Relaxed structures: PtAl2

Biaxial strain was applied to PtAl2 in the (001) plane. Positive strain is tensile. The atoms and the rest of the lattice relaxed, so that the only stress is the imposed one.

PtAl2 (Fm-3m), -1% biaxial strain in the (001) plane, relaxed in PBEsol (VASP):
{"group": "I4/mmm", "cell": {"a": 4.127, "c": 5.975}, "sites": [["Al", "4d", 0, 0.5, 0.25], ["Pt", "2a", 0, 0, 0]]}

PtAl2 (Fm-3m), +1% biaxial strain in the (001) plane, relaxed in PBEsol (VASP):
{"group": "I4/mmm", "cell": {"a": 4.211, "c": 5.825}, "sites": [["Al", "4d", 0, 0.5, 0.25], ["Pt", "2a", 0, 0, 0]]}

PtAl2 (Fm-3m), +2% biaxial strain in the (001) plane, relaxed in PBEsol (VASP):
{"group": "I4/mmm", "cell": {"a": 4.253, "c": 5.762}, "sites": [["Al", "4d", 0, 0.5, 0.25], ["Pt", "2a", 0, 0, 0]]}

PtAl2 (Fm-3m), +2% biaxial strain in the (001) plane, other dimensions held, relaxed in PBEsol (VASP):
{"group": "I4/mmm", "cell": {"a": 4.253, "c": 5.896}, "sites": [["Al", "4d", 0, 0.5, 0.25], ["Pt", "2a", 0, 0, 0]]}
